Relaxed structures: InGa2AlP4

Biaxial strain was applied to InGa2AlP4 in the (010) plane. Positive strain is tensile. Indices refer to the conventional cell of the ordered crystal (Cm). The atoms and the rest of the lattice relaxed, so that the only stress is the imposed one.

InGa2AlP4 (Cm), -2% biaxial strain in the (010) plane, relaxed in PBE (VASP):
{"group": "Cm", "cell": {"a": 12.902, "b": 4.016, "c": 6.752, "beta": 99.95}, "sites": [["Al", "2a", 0.0037, 0.5, 0.5063], ["Ga", "2a", 0.2505, 0, 0.7526], ["Ga", "2a", 0.4981, 0.5, 0.9946], ["In", "2a", 0.25, 0.5, 0.2527], ["P", "2a", 0.0507, 0.5, 0.1817], ["P", "2a", 0.0645, 0, 0.6851], ["P", "2a", 0.3129, 0.5, 0.9213], ["P", "2a", 0.3196, 0, 0.4557]]}

InGa2AlP4 (Cm), -1% biaxial strain in the (010) plane, relaxed in PBE (VASP):
{"group": "Cm", "cell": {"a": 13.033, "b": 3.99, "c": 6.821, "beta": 99.95}, "sites": [["Al", "2a", 0.4969, 0, 0.4943], ["Ga", "2a", 0.0021, 0, 0.0058], ["Ga", "2a", 0.2496, 0.5, 0.2487], ["In", "2a", 0.2504, 0, 0.7489], ["P", "2a", 0.1802, 0.5, 0.5438], ["P", "2a", 0.1867, 0, 0.0778], ["P", "2a", 0.4352, 0.5, 0.3137], ["P", "2a", 0.4488, 0, 0.817]]}

InGa2AlP4 (Cm), +1% biaxial strain in the (010) plane, relaxed in PBE (VASP):
{"group": "Cm", "cell": {"a": 13.297, "b": 3.944, "c": 6.959, "beta": 99.95}, "sites": [["Al", "2a", 0.4979, 0, 0.4953], ["Ga", "2a", 0.0026, 0, 0.0065], ["Ga", "2a", 0.2499, 0.5, 0.2511], ["In", "2a", 0.2511, 0, 0.7514], ["P", "2a", 0.1799, 0.5, 0.5428], ["P", "2a", 0.1861, 0, 0.0763], ["P", "2a", 0.4347, 0.5, 0.3119], ["P", "2a", 0.448, 0, 0.8148]]}

InGa2AlP4 (Cm), +2% biaxial strain in the (010) plane, relaxed in PBE (VASP):
{"group": "Cm", "cell": {"a": 13.428, "b": 3.925, "c": 7.028, "beta": 99.95}, "sites": [["Al", "2a", 0.4982, 0, 0.4957], ["Ga", "2a", 0.0028, 0, 0.0067], ["Ga", "2a", 0.2499, 0.5, 0.252], ["In", "2a", 0.2513, 0, 0.7523], ["P", "2a", 0.1797, 0.5, 0.5424], ["P", "2a", 0.1859, 0, 0.0756], ["P", "2a", 0.4345, 0.5, 0.3113], ["P", "2a", 0.4477, 0, 0.814]]}

InGa2AlP4 (Cm), +2% biaxial strain in the (010) plane, other dimensions held, relaxed in PBE (VASP):
{"group": "Cm", "cell": {"a": 13.428, "b": 3.966, "c": 7.028, "beta": 99.95}, "sites": [["Al", "2a", 0.4981, 0, 0.4954], ["Ga", "2a", 0.0027, 0, 0.0063], ["Ga", "2a", 0.2498, 0.5, 0.2515], ["In", "2a", 0.251, 0, 0.7514], ["P", "2a", 0.1799, 0.5, 0.543], ["P", "2a", 0.1861, 0, 0.076], ["P", "2a", 0.4347, 0.5, 0.312], ["P", "2a", 0.4478, 0, 0.8144]]}
